Relaxed structures: WRu3Si2

Films of WRu3Si2 were cut with (110) or (101) faces. Each has the bulk's composition, and bare surfaces. Indices refer to the conventional cell of the ordered crystal (P4/mmm). The in-plane lattice was held at the bulk's, and all atoms relaxed.

The (110) surface of WRu3Si2 (P4/mmm), 8.1 Å film, relaxed in r2SCAN:
24
Lattice="9.5706 0 0 0 4.0502 0 0 0 19.0639" pbc="T T F"
Si 3.235 2.025 6.385
Si 6.336 2.025 6.385
Ru 1.783 0 6.547
Ru 4.785 0 6.478
Ru 7.788 0 6.547
W 0 2.025 6.819
Si 3.331 0 8.426
Si 6.24 0 8.426
Ru 1.922 2.025 8.536
Ru 4.785 2.025 8.52
Ru 7.649 2.025 8.536
W 0 0 8.569
Ru 1.922 0 10.527
Ru 4.785 0 10.544
Ru 7.649 0 10.527
W 0 2.025 10.495
Si 3.331 2.025 10.638
Si 6.24 2.025 10.638
W 0 0 12.245
Ru 1.783 2.025 12.517
Ru 7.788 2.025 12.517
Ru 4.785 2.025 12.586
Si 3.235 0 12.679
Si 6.336 0 12.679

The (110) surface of WRu3Si2 (P4/mmm), 8.1 Å film, relaxed in PBEsol:
24
Lattice="9.538 0 0 0 4.0426 0 0 0 19.0639" pbc="T T F"
Si 3.227 2.021 6.374
Si 6.311 2.021 6.374
Ru 4.769 0 6.488
Ru 1.774 0 6.559
Ru 7.764 0 6.559
W 0 2.021 6.816
Si 3.318 0 8.434
Si 6.22 0 8.434
Ru 1.905 2.021 8.538
Ru 4.769 2.021 8.525
Ru 7.633 2.021 8.538
W 0 0 8.576
Ru 1.905 0 10.526
Ru 4.769 0 10.539
Ru 7.633 0 10.526
W 0 2.021 10.488
Si 3.318 2.021 10.63
Si 6.22 2.021 10.63
W 0 0 12.248
Ru 1.774 2.021 12.505
Ru 7.764 2.021 12.505
Ru 4.769 2.021 12.576
Si 3.227 0 12.69
Si 6.311 0 12.69

The (101) surface of WRu3Si2 (P4/mmm), 11.0 Å film, relaxed in r2SCAN:
24
Lattice="9.9899 0 0 0 2.8639 0 0 0 23.0874" pbc="T T F"
Si 5.924 0 6.595
Ru 1.128 1.432 6.69
Ru 4.179 1.432 7.438
W 9.236 0 7.696
Si 2.296 0 8.199
Ru 7.008 1.432 8.197
Si 5.155 0 9.152
Ru 0.578 1.432 9.407
Ru 3.309 1.432 10.15
W 8.319 0 10.251
Ru 6.085 1.432 10.936
Si 1.549 0 11.187
Si 4.324 0 11.901
Ru 9.778 1.432 12.151
W 7.545 0 12.836
Ru 2.565 1.432 12.938
Ru 5.295 1.432 13.68
Si 0.718 0 13.935
Si 3.577 0 14.889
Ru 8.855 1.432 14.89
W 6.627 0 15.392
Ru 1.694 1.432 15.65
Ru 4.745 1.432 16.397
Si 9.939 0 16.493

The (101) surface of WRu3Si2 (P4/mmm), 11.0 Å film, relaxed in PBEsol:
24
Lattice="9.9571 0 0 0 2.8586 0 0 0 23.0874" pbc="T T F"
Si 5.925 0 6.597
Ru 1.129 1.429 6.705
Ru 4.172 1.429 7.436
W 9.201 0 7.693
Si 2.304 0 8.207
Ru 6.991 1.429 8.224
Si 5.139 0 9.159
Ru 0.564 1.429 9.403
Ru 3.296 1.429 10.148
W 8.293 0 10.252
Ru 6.072 1.429 10.95
Si 1.54 0 11.178
Si 4.314 0 11.909
Ru 9.739 1.429 12.138
W 7.518 0 12.836
Ru 2.558 1.429 12.939
Ru 5.29 1.429 13.685
Si 0.715 0 13.928
Si 3.55 0 14.88
Ru 8.82 1.429 14.864
W 6.61 0 15.395
Ru 1.682 1.429 15.651
Ru 4.725 1.429 16.383
Si 9.886 0 16.49
